Crystal record: NaGeF2Br (P21/m)

NaGeF2Br was derived from NaSnF2Cl (P21/m) by replacing Cl by Br, then replacing Sn by Ge.

Method
Structure relaxed by HSE06 in the program VASP. Relaxed separately: r2SCAN (VASP) and the machine-learned potential PET-MAD-S 1.6.

Computing times, on virtual CPUs of a shared Intel Xeon server
Method | k-points | One run
HSE06 (VASP) | 3×4×2 | not given
r2SCAN (VASP) | 4×6×3 | not given
rSCAN (GPAW) | 4×6×3 | 4.5 min on 4 CPUs
TASK (VASP) | 4×6×3 | not given
DD-r2SCANH (VASP) | 2×4×2 | not given
PET-MAD-S 1.6 | n/a | under 1 s on 1 CPU
One run is the wall time to compute the 10-atom cell from scratch, at fixed geometry with those k-points, plus any analysis of its bands, orbitals and charges, which differs between methods. One run of DD-r2SCANH (VASP) leaves out the run for its permittivity. Semilocal runs correct the energies, forces and stresses of HSE06 (VASP) for a coarse k-mesh, and a single run's time leaves them out.

A machine-learned potential finds that this structure, once disturbed, distorts and gains at least 28 meV per atom. The formation energy's elemental references include the Br2 molecule. The HSE06 k-mesh is coarse, which can put its gap about 0.05 eV off.

Properties
Property | Method and value
Band gap (eV) | HSE06 gives 4.71, r2SCAN gives 4.05
Formation energy (eV/atom) | HSE06 gives −1.954, r2SCAN gives −2.063, PET-MAD-S 1.6 gives −2.056
Volume per atom (Å³) | HSE06 gives 19.70, r2SCAN gives 18.97, PET-MAD-S 1.6 gives 19.33
Harmonic-mean electron mass (m_e) | HSE06 gives 0.748, r2SCAN gives 0.846

In HSE06 the gap is indirect. The hybrid DD-r2SCANH in the program VASP disagrees on the band gap, giving 5.96 eV. TASK in the program GPAW has no result, as it didn't converge within the allowed steps.

Stability
At 0 K, PBEsol in the program GPAW finds it unstable, with imaginary vibration at the zone centre (down to 118i cm⁻¹).

Structure
The crystal is monoclinic (P21/m). Its primitive cell in POSCAR format:
NaGeF2Br
1.0
6.6842 0 -0.0942
0 3.8299 0
-1.7281 0 7.7201
F Na Br Ge
4 2 2 2
Direct
0.9726 0.75 0.1198
0.0274 0.25 0.8802
0.0037 0.75 0.6493
0.9963 0.25 0.3507
0.1931 0.75 0.4194
0.8069 0.25 0.5806
0.5744 0.75 0.2924
0.4256 0.25 0.7076
0.1837 0.75 0.8713
0.8163 0.25 0.1287